Trigonal K2Sn2AsSb from first principles

The starting structure is that of KSnAs (P6_3mc), with half of the As replaced by Sb in one ordered arrangement.

VASP relaxed the cell in PBE, with PBE PAW potentials (K_sv, As, Sn_d, Sb), a 450 eV cutoff, Gaussian smearing of 0.02 eV. That geometry also served for the hybrid PBE0@PBE (GPAW). A copy was also relaxed with the machine-learned potential MACE-MPA-0+D3(BJ).

Computing times, on virtual CPUs of a shared server
Method | k-points | One run
PBE (VASP) | 7×7×2 | not given
PBE0@PBE (GPAW) | 4×4×1 | 91 s on 2 CPUs
MACE-MPA-0+D3(BJ) | n/a | under 1 s on 1 CPU
One run is the wall time to compute the 6-atom cell from scratch, at fixed geometry with those k-points, plus any analysis of its bands, orbitals and charges, which differs between methods.

The PBE0@PBE k-mesh misses a band edge, which was reached by a step of 0.21 eV along the PBE bands.

The crystal is trigonal (P3m1). Its primitive cell in extended XYZ format, in Å:
6
Lattice="4.3304 0 0 -2.1652 3.7502 0 0 0 13.0529" pbc="T T T"
K 0 2.5 0.004
K 2.165 1.25 6.281
As 2.165 1.25 2.263
Sn 0 0 3.547
Sn 0 0 10.291
Sb 0 2.5 8.813

Band gap (eV): PBE gives 0.25, PBE0@PBE gives 0.73
Formation energy (eV/atom): PBE gives −0.361, MACE-MPA-0+D3(BJ) gives −0.391
Volume per atom (Å³): PBE gives 35.33, MACE-MPA-0+D3(BJ) gives 31.76
Bulk modulus (GPa): PBE gives 22, MACE-MPA-0+D3(BJ) gives 30
Shear modulus (GPa): PBE gives 14, MACE-MPA-0+D3(BJ) gives 16
Debye temperature from elasticity (K): PBE gives 185, MACE-MPA-0+D3(BJ) gives 198
Highest TO phonon at Γ (cm⁻¹): PBE gives 191, MACE-MPA-0+D3(BJ) gives 186

At 0 K, PBE finds no imaginary vibration at the zone centre.